Relaxed structures: Co4Pt

In Co4Pt, a fraction x of the Pt atoms was replaced by Rh. Every composition used one cell of 10 atoms with 2 of these sites, and the atoms and the lattice relaxed.

Co4Pt (I4/m), spin-polarized, relaxed in r2SCAN (our DFT code):
{"group": "I4/m", "cell": {"a": 5.747, "c": 3.598}, "sites": [["Co", "8h", 0.0956, 0.3082, 0.5], ["Pt", "2a", 0, 0, 0]]}

Co4Pt (I4/m), spin-polarized, relaxed in GAM (VASP):
{"group": "I4/m", "cell": {"a": 5.774, "c": 3.656}, "sites": [["Co", "8h", 0.0952, 0.3055, 0.5], ["Pt", "2a", 0, 0, 0]]}

Co4Pt (I4/m), spin-polarized, relaxed in HSE06 (our DFT code):
{"group": "I4/m", "cell": {"a": 5.951, "c": 3.631}, "sites": [["Co", "8h", 0.097, 0.3079, 0.5], ["Pt", "2a", 0, 0, 0]]}

Co8RhPt (P4/m), spin-polarized, relaxed in GAM (VASP):
{"group": "P4/m", "cell": {"a": 5.754, "c": 3.646}, "sites": [["Co", "4j", 0.1934, 0.4028, 0], ["Co", "4k", 0.0951, 0.6969, 0.5], ["Pt", "1d", 0.5, 0.5, 0.5], ["Rh", "1a", 0, 0, 0]]}

Co8RhPt (P4/m), spin-polarized, relaxed in HSE06 (our DFT code):
{"group": "P4/m", "cell": {"a": 5.938, "c": 3.633}, "sites": [["Co", "4j", 0.1921, 0.4044, 0], ["Co", "4k", 0.1046, 0.701, 0.5], ["Pt", "1d", 0.5, 0.5, 0.5], ["Rh", "1a", 0, 0, 0]]}

Co4Rh (I4/m), spin-polarized, relaxed in GAM (VASP):
{"group": "I4/m", "cell": {"a": 5.735, "c": 3.633}, "sites": [["Co", "8h", 0.0965, 0.3042, 0.5], ["Rh", "2a", 0, 0, 0]]}
